Relaxed structures: In4GaAl3Sb8

In In4GaAl3Sb8, one In atom in 8 (site 1 of 2) was replaced by Si, Cd or Pb. All runs used one cell of 32 atoms, in which the atoms and the lattice relaxed.

Si substituting for In (site 1 of 2) in In4GaAl3Sb8 (R3m), 1 in 8, relaxed in r2SCAN:
{"group": "R3m", "cell": {"a": 8.981, "c": 43.848}, "sites": [["Al", "9b", 0.0043, 0.5022, 0.4996], ["Al", "9b", 0.1669, 0.3338, 0.3344], ["Ga", "3a", 0, 0, 0.0002], ["Ga", "3a", 0, 0, 0.501], ["In", "3a", 0, 0, 0.2494], ["In", "9b", 0.0001, 0.5, 0.2499], ["In", "9b", 0.1682, 0.3365, 0.0826], ["Sb", "3a", 0, 0, 0.1835], ["Sb", "3a", 0, 0, 0.4404], ["Sb", "3a", 0, 0, 0.6893], ["Sb", "3a", 0, 0, 0.9398], ["Sb", "9b", 0.0004, 0.5002, 0.6851], ["Sb", "9b", 0.0142, 0.5071, 0.4381], ["Sb", "9b", 0.1668, 0.3336, 0.5187], ["Sb", "9b", 0.1672, 0.3345, 0.2736], ["Si", "3a", 0, 0, 0.7505]]}

Si substituting for In (site 1 of 2) in In4GaAl3Sb8 (R3m), 1 in 8, relaxed in PBEsol:
{"group": "R3m", "cell": {"a": 8.945, "c": 43.605}, "sites": [["Al", "9b", 0.0007, 0.5004, 0.9988], ["Al", "9b", 0.1689, 0.3378, 0.8337], ["Ga", "3a", 0, 0, 0.4988], ["Ga", "3a", 0, 0, 0.9998], ["In", "3a", 0, 0, 0.7507], ["In", "9b", 0.0034, 0.5017, 0.2508], ["In", "9b", 0.1668, 0.3335, 0.0834], ["Sb", "3a", 0, 0, 0.0604], ["Sb", "3a", 0, 0, 0.3106], ["Sb", "3a", 0, 0, 0.5595], ["Sb", "3a", 0, 0, 0.8166], ["Sb", "9b", 0.0011, 0.5005, 0.0598], ["Sb", "9b", 0.1667, 0.3335, 0.1479], ["Sb", "9b", 0.1671, 0.3342, 0.6483], ["Sb", "9b", 0.1737, 0.3474, 0.8953], ["Si", "3a", 0, 0, 0.2495]]}

Cd substituting for In (site 1 of 2) in In4GaAl3Sb8 (R3m), 1 in 8, relaxed in r2SCAN:
{"group": "R3m", "cell": {"a": 8.957, "c": 44.291}, "sites": [["Al", "9b", 0.1672, 0.3345, 0.8332], ["Al", "9b", 0.1677, 0.3354, 0.3334], ["Cd", "3a", 0, 0, 0.7475], ["Ga", "3a", 0, 0, 0.0003], ["Ga", "3a", 0, 0, 0.4998], ["In", "3a", 0, 0, 0.2491], ["In", "9b", 0.0007, 0.5003, 0.2496], ["In", "9b", 0.0047, 0.5023, 0.75], ["Sb", "3a", 0, 0, 0.1856], ["Sb", "3a", 0, 0, 0.4397], ["Sb", "3a", 0, 0, 0.685], ["Sb", "3a", 0, 0, 0.9401], ["Sb", "9b", 0.0003, 0.5002, 0.6858], ["Sb", "9b", 0.0007, 0.5004, 0.1856], ["Sb", "9b", 0.0014, 0.5007, 0.9399], ["Sb", "9b", 0.0064, 0.5032, 0.4401]]}

Cd substituting for In (site 1 of 2) in In4GaAl3Sb8 (R3m), 1 in 8, relaxed in PBEsol:
{"group": "R3m", "cell": {"a": 8.913, "c": 44.064}, "sites": [["Al", "9b", 0.1671, 0.3341, 0.8333], ["Al", "9b", 0.1675, 0.3351, 0.3335], ["Cd", "3a", 0, 0, 0.7473], ["Ga", "3a", 0, 0, 0.0004], ["Ga", "3a", 0, 0, 0.4998], ["In", "3a", 0, 0, 0.249], ["In", "9b", 0.0007, 0.5004, 0.2496], ["In", "9b", 0.0052, 0.5026, 0.7501], ["Sb", "3a", 0, 0, 0.1855], ["Sb", "3a", 0, 0, 0.4396], ["Sb", "3a", 0, 0, 0.6851], ["Sb", "3a", 0, 0, 0.9401], ["Sb", "9b", 0.0006, 0.5003, 0.6859], ["Sb", "9b", 0.001, 0.5005, 0.1856], ["Sb", "9b", 0.0016, 0.5008, 0.9399], ["Sb", "9b", 0.0082, 0.5041, 0.44]]}

Pb substituting for In (site 1 of 2) in In4GaAl3Sb8 (R3m), 1 in 8, relaxed in r2SCAN:
{"group": "R3m", "cell": {"a": 9.028, "c": 44.339}, "sites": [["Al", "9b", 0.0008, 0.5004, 0.4989], ["Al", "9b", 0.1679, 0.3358, 0.3338], ["Ga", "3a", 0, 0, 0.4992], ["Ga", "3a", 0, 0, 0], ["In", "3a", 0, 0, 0.7502], ["In", "9b", 0.0004, 0.5002, 0.7502], ["In", "9b", 0.0033, 0.5017, 0.2508], ["Pb", "3a", 0, 0, 0.2506], ["Sb", "3a", 0, 0, 0.0602], ["Sb", "3a", 0, 0, 0.3179], ["Sb", "3a", 0, 0, 0.5597], ["Sb", "3a", 0, 0, 0.814], ["Sb", "9b", 0.0121, 0.5061, 0.5591], ["Sb", "9b", 0.1667, 0.3333, 0.1477], ["Sb", "9b", 0.1668, 0.3336, 0.3939], ["Sb", "9b", 0.1668, 0.3337, 0.6482]]}

Pb substituting for In (site 1 of 2) in In4GaAl3Sb8 (R3m), 1 in 8, relaxed in PBEsol:
{"group": "R3m", "cell": {"a": 9.001, "c": 43.991}, "sites": [["Al", "9b", 0.0007, 0.5003, 0.4988], ["Al", "9b", 0.1678, 0.3357, 0.3336], ["Ga", "3a", 0, 0, 0.4988], ["Ga", "3a", 0, 0, 0.9997], ["In", "3a", 0, 0, 0.7499], ["In", "9b", 0.001, 0.5005, 0.7503], ["In", "9b", 0.0049, 0.5024, 0.2511], ["Pb", "3a", 0, 0, 0.2499], ["Sb", "3a", 0, 0, 0.0602], ["Sb", "3a", 0, 0, 0.3171], ["Sb", "3a", 0, 0, 0.5595], ["Sb", "3a", 0, 0, 0.814], ["Sb", "9b", 0.0007, 0.5004, 0.0607], ["Sb", "9b", 0.0137, 0.5068, 0.5594], ["Sb", "9b", 0.1667, 0.3334, 0.148], ["Sb", "9b", 0.1669, 0.3337, 0.6485]]}
